Monoclinic C10H2F2O2S2 from first principles

This crystal was derived from C10H2Br2O2S2 (C2/c) by replacing Br by F.

How was it computed?
Our DFT code relaxed the cell in r2SCAN+D3(BJ), with our DFT code's soft PAW datasets, plane waves to 500 eV, Gaussian smearing of 0.02 eV. A copy was also relaxed with the hybrid HSE06+D3 (VASP).

Computing times, on virtual CPUs of a shared AMD EPYC server
Method | k-points | One run
r2SCAN+D3(BJ) (our DFT code) | 4×4×1 | 2.1 min on 4 CPUs
r2SCAN+D3(BJ) (VASP) | 4×4×1 | not given
r2SCAN+rVV10 (VASP) | 4×4×1 | not given
HSE06+D3 (VASP) | 3×3×1 | not given
DD-r2SCANH (our DFT code) | 2×2×1 | 1.9 min on 4 CPUs
One run is the wall time to compute the 72-atom cell from scratch, at fixed geometry with those k-points, plus any analysis of its bands, orbitals and charges, which differs between methods. One run of DD-r2SCANH (our DFT code) leaves out the run for its permittivity. Semilocal runs correct the energies, forces and stresses of HSE06+D3 (VASP) for a coarse k-mesh, and a single run's time leaves them out.

The formation energy's elemental references include diamond-cubic C and the S8 molecule. HSE06+D3 (VASP): In tests on layered crystals, this functional mostly had a layer's own lattice within 1%, but put the layers 2 to 3% too far apart. The HSE06+D3 k-mesh is coarse, which can put its gap about 0.05 eV off.

Where are the atoms?
Monoclinic, C2/c (No. 15), with a = 22.165 Å, b = 4.999 Å, c = 17.292 Å, β = 104.1°
H 8f (0.2397, 0.379, 0.1194), 8f (0.0676, 0.387, 0.2746)
C 8f (0.1870, 0.578, 0.0130), 8f (0.2943, 0.029, 0.4073), 8f (0.3246, 0.206, 0.3649), 8f (0.1341, 0.121, 0.5856), 8f (0.3156, 0.223, 0.2784), 8f (0.1479, 0.054, 0.7547), 8f (0.1059, 0.114, 0.1972), 8f (0.0989, 0.073, 0.1162), 8f (0.0676, 0.322, 0.2151), 8f (0.0322, 0.428, 0.1471)
O 8f (0.2826, 0.073, 0.2310), 8f (0.3454, 0.466, 0.1737)
S 8f (0.1331, 0.166, 0.4870), 8f (0.0436, 0.283, 0.0605)
F 8f (0.2944, 0.046, 0.0446), 8f (0.4909, 0.125, 0.1406)

What is known of its stability?
At 0 K, rVV10 in our DFT code finds no imaginary vibration at the zone centre.

What does the calculation predict?
Property | Method and value
Band gap (eV) | r2SCAN+D3(BJ) gives 1.15, HSE06+D3 gives 1.96
Formation energy (eV/atom) | r2SCAN+D3(BJ) gives −0.294
Volume per atom (Å³) | r2SCAN+D3(BJ) gives 12.91, HSE06+D3 gives 13.48

In r2SCAN+D3(BJ) the gap is direct; the valence edge is mainly C p; the conduction edge is mainly C p and O p. The hybrid DD-r2SCANH in our DFT code disagrees on the band gap, giving 2.90 eV.